Computed properties of CsKAgLaCl6 (F-43m)

This crystal was built from Cs2AgSbCl6 (Fm-3m) by replacing 50% of the Cs by K in an ordered pattern, then replacing Sb by La.

Method
r2SCAN: meta-GGA DFT (VASP), gave the structure
HSE06@PBE: hybrid DFT (GPAW), at the r2SCAN geometry
PBE: plane-wave DFT (VASP), relaxed for itself

Computing times, on virtual CPUs of a shared server
Method | k-points | One run
r2SCAN (VASP) | 5×5×5 | not given
r2SCAN (GPAW) | 5×5×5 | 13 min on 8 CPUs
PBE (VASP) | 5×5×5 | not given
r2SCAN+rVV10 (VASP) | 5×5×5 | not given
HSE06@PBE (GPAW) | 3×3×3 | 94 s on 4 CPUs
One run is the wall time to compute the 10-atom cell from scratch, at fixed geometry with those k-points, plus any analysis of its bands, orbitals and charges, which differs between methods.

A machine-learned potential finds that this structure, once disturbed, distorts and gains at least 24 meV per atom. The HSE06@PBE k-mesh misses a band edge, which was reached by a step of 0.11 eV along the r2SCAN bands.

Structure
The crystal is cubic (F-43m). Its primitive cell in fractional coordinates:
a, b, c = 7.72, 7.72, 7.72 Å; α, β, γ = 60°, 60°, 60°
Cl 0.7475 0.2525 0.2525
Cl 0.2525 0.2525 0.7475
Cl 0.2525 0.7475 0.7475
Cl 0.2525 0.7475 0.2525
Cl 0.7475 0.2525 0.7475
Cl 0.7475 0.7475 0.2525
Ag 0.5 0.5 0.5
La 0 0 0
K 0.75 0.75 0.75
Cs 0.25 0.25 0.25

Properties
Band gap (eV): r2SCAN gives 3.96, HSE06@PBE gives 5.28, PBE gives 3.46
Formation energy (eV/atom): r2SCAN gives −2.105, PBE gives −1.858
Volume per atom (Å³): r2SCAN gives 32.54, PBE gives 33.51
Harmonic-mean electron mass (m_e): r2SCAN gives 1.036, PBE gives 0.635

In r2SCAN the gap is indirect; the valence edge is mainly Ag d and Cl p; the conduction edge is mainly La f. In GPAW, r2SCAN gives a harmonic-mean electron mass of 0.872 m_e.

Stability
At 0 K, the machine-learned potential PET-OMAD-S finds it unstable, with imaginary vibration at the zone centre (down to 182i cm⁻¹).